Relaxed structures: TiRh2Pd

One point defect at a time was put into TiRh2Pd: Ti vacancy; Ti-on-Pd antisite. The perfect cell has 32 atoms. Its lattice was held, and the atoms relaxed.

TiRh2Pd (P4/mmm), relaxed in GAM (VASP):
{"group": "P4/mmm", "cell": {"a": 3.934, "c": 3.811}, "sites": [["Pd", "1c", 0.5, 0.5, 0], ["Rh", "2e", 0, 0.5, 0.5], ["Ti", "1a", 0, 0, 0]]}

TiRh2Pd (P4/mmm), relaxed in r2SCAN+SOC (our DFT code):
{"group": "P4/mmm", "cell": {"a": 3.884, "c": 3.761}, "sites": [["Pd", "1c", 0.5, 0.5, 0], ["Rh", "2e", 0, 0.5, 0.5], ["Ti", "1a", 0, 0, 0]]}

A neutral Ti vacancy in TiRh2Pd (P4/mmm), 32-atom cell, relaxed in r2SCAN (our DFT code):
{"group": "I4/mmm", "cell": {"a": 7.767, "c": 15.036}, "sites": [["Pd", "8f", 0.25, 0.25, 0.25], ["Pd", "8h", 0.2461, 0.2461, 0], ["Rh", "16n", 0, 0.2493, 0.1258], ["Rh", "16n", 0, 0.2497, 0.376], ["Ti", "2b", 0, 0, 0.5], ["Ti", "4c", 0, 0.5, 0], ["Ti", "4d", 0, 0.5, 0.25], ["Ti", "4e", 0, 0, 0.2503]]}

A neutral Ti vacancy in TiRh2Pd (P4/mmm), 32-atom cell, relaxed in PBEsol (our DFT code):
{"group": "I4/mmm", "cell": {"a": 7.711, "c": 14.989}, "sites": [["Pd", "8f", 0.25, 0.25, 0.25], ["Pd", "8h", 0.2464, 0.2464, 0], ["Rh", "16n", 0, 0.2487, 0.1254], ["Rh", "16n", 0, 0.2499, 0.3758], ["Ti", "2b", 0, 0, 0.5], ["Ti", "4c", 0, 0.5, 0], ["Ti", "4d", 0, 0.5, 0.25], ["Ti", "4e", 0, 0, 0.2502]]}

A neutral Ti vacancy in TiRh2Pd (P4/mmm), 32-atom cell, relaxed in GAM (VASP):
{"group": "I4/mmm", "cell": {"a": 7.868, "c": 15.243}, "sites": [["Pd", "8f", 0.25, 0.25, 0.25], ["Pd", "8h", 0.2466, 0.2466, 0], ["Rh", "16n", 0, 0.2496, 0.1264], ["Rh", "16n", 0, 0.2505, 0.376], ["Ti", "2b", 0, 0, 0.5], ["Ti", "4c", 0, 0.5, 0], ["Ti", "4d", 0, 0.5, 0.25], ["Ti", "4e", 0, 0, 0.253]]}

A neutral Ti vacancy in TiRh2Pd (P4/mmm), 32-atom cell, relaxed in r2SCAN+SOC (our DFT code):
{"group": "I4/mmm", "cell": {"a": 7.768, "c": 15.043}, "sites": [["Pd", "8f", 0.25, 0.25, 0.25], ["Pd", "8h", 0.2461, 0.2461, 0], ["Rh", "16n", 0, 0.2493, 0.1258], ["Rh", "16n", 0, 0.2497, 0.376], ["Ti", "2b", 0, 0, 0.5], ["Ti", "4c", 0, 0.5, 0], ["Ti", "4d", 0, 0.5, 0.25], ["Ti", "4e", 0, 0, 0.2503]]}

A neutral Ti-on-Pd antisite in TiRh2Pd (P4/mmm), 32-atom cell, relaxed in r2SCAN (our DFT code):
{"group": "I4/mmm", "cell": {"a": 7.767, "c": 15.036}, "sites": [["Pd", "2a", 0, 0, 0], ["Pd", "4c", 0, 0.5, 0], ["Pd", "4d", 0, 0.5, 0.25], ["Pd", "4e", 0, 0, 0.2532], ["Rh", "16n", 0, 0.2495, 0.3799], ["Rh", "16n", 0, 0.2498, 0.1262], ["Ti", "2b", 0, 0, 0.5], ["Ti", "8f", 0.25, 0.25, 0.25], ["Ti", "8h", 0.2389, 0.2389, 0]]}

A neutral Ti-on-Pd antisite in TiRh2Pd (P4/mmm), 32-atom cell, relaxed in PBEsol (our DFT code):
{"group": "I4/mmm", "cell": {"a": 7.711, "c": 14.989}, "sites": [["Pd", "2a", 0, 0, 0], ["Pd", "4c", 0, 0.5, 0], ["Pd", "4d", 0, 0.5, 0.25], ["Pd", "4e", 0, 0, 0.253], ["Rh", "16n", 0, 0.2496, 0.3795], ["Rh", "16n", 0, 0.2498, 0.1261], ["Ti", "2b", 0, 0, 0.5], ["Ti", "8f", 0.25, 0.25, 0.25], ["Ti", "8h", 0.2394, 0.2394, 0]]}

A neutral Ti-on-Pd antisite in TiRh2Pd (P4/mmm), 32-atom cell, relaxed in GAM (VASP):
{"group": "I4/mmm", "cell": {"a": 7.868, "c": 15.243}, "sites": [["Pd", "2a", 0, 0, 0], ["Pd", "4c", 0, 0.5, 0], ["Pd", "4d", 0, 0.5, 0.25], ["Pd", "4e", 0, 0, 0.2532], ["Rh", "16n", 0, 0.2495, 0.38], ["Rh", "16n", 0, 0.2495, 0.126], ["Ti", "2b", 0, 0, 0.5], ["Ti", "8f", 0.25, 0.25, 0.25], ["Ti", "8h", 0.2395, 0.2395, 0]]}

A neutral Ti-on-Pd antisite in TiRh2Pd (P4/mmm), 32-atom cell, relaxed in r2SCAN+SOC (our DFT code):
{"group": "I4/mmm", "cell": {"a": 7.768, "c": 15.043}, "sites": [["Pd", "2a", 0, 0, 0], ["Pd", "4c", 0, 0.5, 0], ["Pd", "4d", 0, 0.5, 0.25], ["Pd", "4e", 0, 0, 0.2532], ["Rh", "16n", 0, 0.2495, 0.3799], ["Rh", "16n", 0, 0.2498, 0.1262], ["Ti", "2b", 0, 0, 0.5], ["Ti", "8f", 0.25, 0.25, 0.25], ["Ti", "8h", 0.2389, 0.2389, 0]]}
